Relaxed structures: InGaAlAs3

One point defect at a time was put into InGaAlAs3: In-on-Ga antisite; As vacancy (next to 2 Al and 2 In); Ga-on-In antisite. The perfect cell has 30 atoms. Its lattice was held, and the atoms relaxed.

A neutral In-on-Ga antisite in InGaAlAs3 (Imm2), 30-atom cell, relaxed in PBE (GPAW):
30
Lattice="-4.1661 -8.3208 0 8.3323 -4.1604 0 -2.0831 6.2406 8.8387" pbc="T T T"
Ga 4.152 -8.365 0.073
Ga 0.014 -8.276 0.073
In 4.166 -4.16 0.065
Ga -0.041 -4.142 0.075
Ga 0.041 -0.018 0.075
As -2.056 -8.317 1.495
As 2.083 -8.321 1.5
As -2.11 -4.164 1.495
As 1.975 -4.156 1.554
As 6.357 -4.165 1.554
Al -2.083 -6.241 2.889
Al 2.055 -6.246 2.899
Al -2.077 -2.095 2.896
Al 2.077 -2.065 2.896
Al 6.277 -2.075 2.899
As 4.153 -6.219 4.237
As 4.18 -2.102 4.237
As -0.015 -6.256 4.276
As 0 -2.08 4.255
As 0.015 2.095 4.276
In 0.025 -4.154 5.872
In 4.166 -4.16 5.89
In -4.176 -4.127 5.869
In -0.025 -0.007 5.872
In 4.176 -0.034 5.869
As -2.077 -4.042 7.438
As 2.077 -0.118 7.438
As 2.087 -4.193 7.509
As -2.087 0.033 7.509
As -2.083 4.16 7.499

A neutral As vacancy (next to 2 Al and 2 In) in InGaAlAs3 (Imm2), 30-atom cell, relaxed in PBE (GPAW):
29
Lattice="-4.1661 -8.3208 0 8.3323 -4.1604 0 -2.0831 6.2406 8.8387" pbc="T T T"
Ga 4.188 -8.331 0.05
Ga 0 -4.16 0.009
Ga 4.144 -4.15 0.05
Ga 0.011 -8.301 0.079
Ga -0.011 -0.02 0.079
As -2.083 -8.321 1.526
As 2.111 -8.343 1.52
As 2.082 -4.192 1.517
As -2.082 -4.129 1.517
As 6.221 -4.138 1.52
Al 1.93 -6.263 2.873
Al -2.114 -6.228 2.912
Al -1.93 -2.058 2.873
Al 2.114 -2.093 2.912
Al 6.249 -2.08 2.949
As -0.05 -6.286 4.335
As 4.169 -2.294 4.319
As 0.05 -2.034 4.335
As -0.003 2.294 4.319
In 4.162 -4.687 5.669
In -4.162 -3.633 5.669
In 4.195 -0.134 5.92
In -0.029 0.134 5.92
In 0 -4.16 5.971
As 2.158 -4.203 7.485
As -2.158 -4.118 7.485
As -2.177 -0.032 7.453
As 2.083 0 7.508
As -1.989 4.192 7.453

A neutral Ga-on-In antisite in InGaAlAs3 (Imm2), 30-atom cell, relaxed in PBE (GPAW):
30
Lattice="-4.1661 -8.3208 0 8.3323 -4.1604 0 -2.0831 6.2406 8.8387" pbc="T T T"
Ga -0.008 -8.303 0.055
Ga 4.175 -8.339 0.055
Ga -0.029 -4.166 0.053
Ga 4.166 -4.16 0.071
Ga 0.029 0.005 0.053
As -2.07 -8.336 1.508
As 2.083 -8.321 1.492
As 2.068 -4.173 1.477
As -2.097 -4.145 1.508
As 6.265 -4.148 1.477
Al -2.083 -6.241 2.885
Al 2.101 -6.233 2.9
Al -2.091 -2.052 2.904
Al 2.091 -2.109 2.904
Al 6.231 -2.088 2.9
As 0.003 -6.265 4.256
As 4.17 -6.136 4.332
As 4.162 -2.185 4.332
As 0 -2.08 4.264
As -0.003 2.105 4.256
In 0.036 -4.175 5.884
Ga 4.166 -4.16 5.891
In -4.151 -4.126 5.886
In -0.036 0.015 5.884
In 4.151 -0.034 5.886
As 2.184 -4.165 7.434
As -2.184 0.005 7.434
As -2.058 -4.158 7.503
As 2.058 -0.002 7.503
As -2.083 4.16 7.495
